Relaxed structures: RhCo2Pt

One point defect at a time was put into RhCo2Pt: Rh vacancy; Pt vacancy; H interstitial. The perfect cell has 32 atoms. Its lattice was held, and the atoms relaxed.

RhCo2Pt (P4/mmm), spin-polarized, relaxed in r2SCAN:
{"group": "P4/mmm", "cell": {"a": 3.781, "c": 3.651}, "sites": [["Co", "2e", 0, 0.5, 0.5], ["Pt", "1c", 0.5, 0.5, 0], ["Rh", "1a", 0, 0, 0]]}

RhCo2Pt (P4/mmm), spin-polarized, relaxed in PBEsol:
{"group": "P4/mmm", "cell": {"a": 3.73, "c": 3.612}, "sites": [["Co", "2e", 0, 0.5, 0.5], ["Pt", "1c", 0.5, 0.5, 0], ["Rh", "1a", 0, 0, 0]]}

A neutral Rh vacancy in RhCo2Pt (P4/mmm), 32-atom cell, spin-polarized, relaxed in r2SCAN:
{"group": "I4/mmm", "cell": {"a": 7.562, "c": 14.603}, "sites": [["Co", "16n", 0, 0.2478, 0.3757], ["Co", "16n", 0, 0.2496, 0.1248], ["Pt", "8f", 0.25, 0.25, 0.25], ["Pt", "8h", 0.2411, 0.2411, 0], ["Rh", "2b", 0, 0, 0.5], ["Rh", "4c", 0, 0.5, 0], ["Rh", "4d", 0, 0.5, 0.25], ["Rh", "4e", 0, 0, 0.2494]]}

A neutral Rh vacancy in RhCo2Pt (P4/mmm), 32-atom cell, spin-polarized, relaxed in PBEsol:
{"group": "I4/mmm", "cell": {"a": 7.461, "c": 14.449}, "sites": [["Co", "16n", 0, 0.2458, 0.1236], ["Co", "16n", 0, 0.2495, 0.3752], ["Pt", "8f", 0.25, 0.25, 0.25], ["Pt", "8h", 0.245, 0.245, 0], ["Rh", "2b", 0, 0, 0.5], ["Rh", "4c", 0, 0.5, 0], ["Rh", "4d", 0, 0.5, 0.25], ["Rh", "4e", 0, 0, 0.2492]]}

A neutral Pt vacancy in RhCo2Pt (P4/mmm), 32-atom cell, spin-polarized, relaxed in r2SCAN:
{"group": "I4/mmm", "cell": {"a": 7.562, "c": 14.603}, "sites": [["Co", "16n", 0, 0.244, 0.3775], ["Co", "16n", 0, 0.2497, 0.125], ["Pt", "2a", 0, 0, 0], ["Pt", "4c", 0, 0.5, 0], ["Pt", "4d", 0, 0.5, 0.25], ["Pt", "4e", 0, 0, 0.2506], ["Rh", "8f", 0.25, 0.25, 0.25], ["Rh", "8h", 0.2449, 0.2449, 0.5]]}

A neutral Pt vacancy in RhCo2Pt (P4/mmm), 32-atom cell, spin-polarized, relaxed in PBEsol:
{"group": "I4/mmm", "cell": {"a": 7.461, "c": 14.449}, "sites": [["Co", "16n", 0, 0.244, 0.3773], ["Co", "16n", 0, 0.2493, 0.1251], ["Pt", "2a", 0, 0, 0], ["Pt", "4c", 0, 0.5, 0], ["Pt", "4d", 0, 0.5, 0.25], ["Pt", "4e", 0, 0, 0.2511], ["Rh", "8f", 0.25, 0.25, 0.25], ["Rh", "8h", 0.2434, 0.2434, 0.5]]}

A neutral H interstitial in RhCo2Pt (P4/mmm), 32-atom cell, spin-polarized, relaxed in r2SCAN:
{"group": "I4/mmm", "cell": {"a": 7.562, "c": 14.603}, "sites": [["Co", "8i", 0, 0.2526, 0], ["Co", "8j", 0, 0.2583, 0.5], ["Co", "16n", 0, 0.2479, 0.2496], ["H", "2b", 0, 0, 0.5], ["Pt", "4e", 0, 0, 0.1233], ["Pt", "4e", 0, 0, 0.3741], ["Pt", "8g", 0, 0.5, 0.1274], ["Rh", "16m", 0.2492, 0.2492, 0.1256]]}

A neutral H interstitial in RhCo2Pt (P4/mmm), 32-atom cell, spin-polarized, relaxed in PBEsol:
{"group": "I4/mmm", "cell": {"a": 7.461, "c": 14.449}, "sites": [["Co", "8i", 0, 0.2497, 0], ["Co", "8j", 0, 0.2543, 0.5], ["Co", "16n", 0, 0.2518, 0.2497], ["H", "2b", 0, 0, 0.5], ["Pt", "4e", 0, 0, 0.1252], ["Pt", "4e", 0, 0, 0.3709], ["Pt", "8g", 0, 0.5, 0.1247], ["Rh", "16m", 0.2494, 0.2494, 0.1253]]}
